Relaxed structures: AlInGa2P3As

In AlInGa2P3As, every P atom was replaced by N or Sb. Each began in the structure of AlInGa2P3As, and the atoms and the lattice relaxed within its symmetry.

AlInGa2N3As (Cm), relaxed in HSE06:
{"group": "Cm", "cell": {"a": 6.961, "b": 6.98, "c": 5.789, "beta": 124.92}, "sites": [["Al", "2a", 0.4495, 0, 0.4649], ["As", "2a", 0.3594, 0.5, 0.7608], ["Ga", "4b", 0.0158, 0.282, 0.0241], ["In", "2a", 0.022, 0, 0.4783], ["N", "2a", 0.4028, 0, 0.7606], ["N", "4b", 0.3673, 0.2289, 0.2436]]}

AlInGa2N3As (Cm), relaxed in PBEsol:
{"group": "Cm", "cell": {"a": 6.954, "b": 6.982, "c": 5.789, "beta": 124.9}, "sites": [["Al", "2a", 0.4485, 0, 0.4643], ["As", "2a", 0.3596, 0.5, 0.7614], ["Ga", "4b", 0.016, 0.2821, 0.0242], ["In", "2a", 0.0221, 0, 0.4781], ["N", "2a", 0.4041, 0, 0.7618], ["N", "4b", 0.3668, 0.2291, 0.2429]]}

AlInGa2N3As (Cm), relaxed in r2SCAN:
{"group": "Cm", "cell": {"a": 6.963, "b": 6.98, "c": 5.798, "beta": 124.85}, "sites": [["Al", "2a", 0.0496, 0.5, 0.5341], ["As", "2a", 0.1402, 0, 0.239], ["Ga", "4b", 0.4848, 0.2185, 0.9764], ["In", "2a", 0.4783, 0.5, 0.5224], ["N", "2a", 0.096, 0.5, 0.2386], ["N", "4b", 0.1332, 0.2719, 0.7566]]}

AlInGa2Sb3As (Cm), relaxed in HSE06:
{"group": "Cm", "cell": {"a": 8.677, "b": 8.664, "c": 7.493, "beta": 125.12}, "sites": [["Al", "2a", 0.4924, 0.5, 0.5111], ["As", "2a", 0.39, 0.5, 0.7593], ["Ga", "4b", 0.4966, 0.2618, 0.9918], ["In", "2a", 0.0161, 0.5, 0.5071], ["Sb", "2a", 0.3683, 0, 0.7572], ["Sb", "4b", 0.37, 0.261, 0.2409]]}

AlInGa2Sb3As (Cm), relaxed in PBEsol:
{"group": "Cm", "cell": {"a": 8.643, "b": 8.63, "c": 7.467, "beta": 125.12}, "sites": [["Al", "2a", 0.4921, 0.5, 0.5114], ["As", "2a", 0.3901, 0.5, 0.7602], ["Ga", "4b", 0.4966, 0.2619, 0.9916], ["In", "2a", 0.0164, 0.5, 0.507], ["Sb", "2a", 0.3688, 0, 0.7577], ["Sb", "4b", 0.3697, 0.261, 0.2402]]}

AlInGa2Sb3As (Cm), relaxed in r2SCAN:
{"group": "Cm", "cell": {"a": 8.676, "b": 8.662, "c": 7.492, "beta": 125.11}, "sites": [["Al", "2a", 0.4921, 0.5, 0.5114], ["As", "2a", 0.3905, 0.5, 0.7599], ["Ga", "4b", 0.4966, 0.262, 0.9917], ["In", "2a", 0.0165, 0.5, 0.5072], ["Sb", "2a", 0.3684, 0, 0.7575], ["Sb", "4b", 0.3697, 0.2612, 0.2404]]}
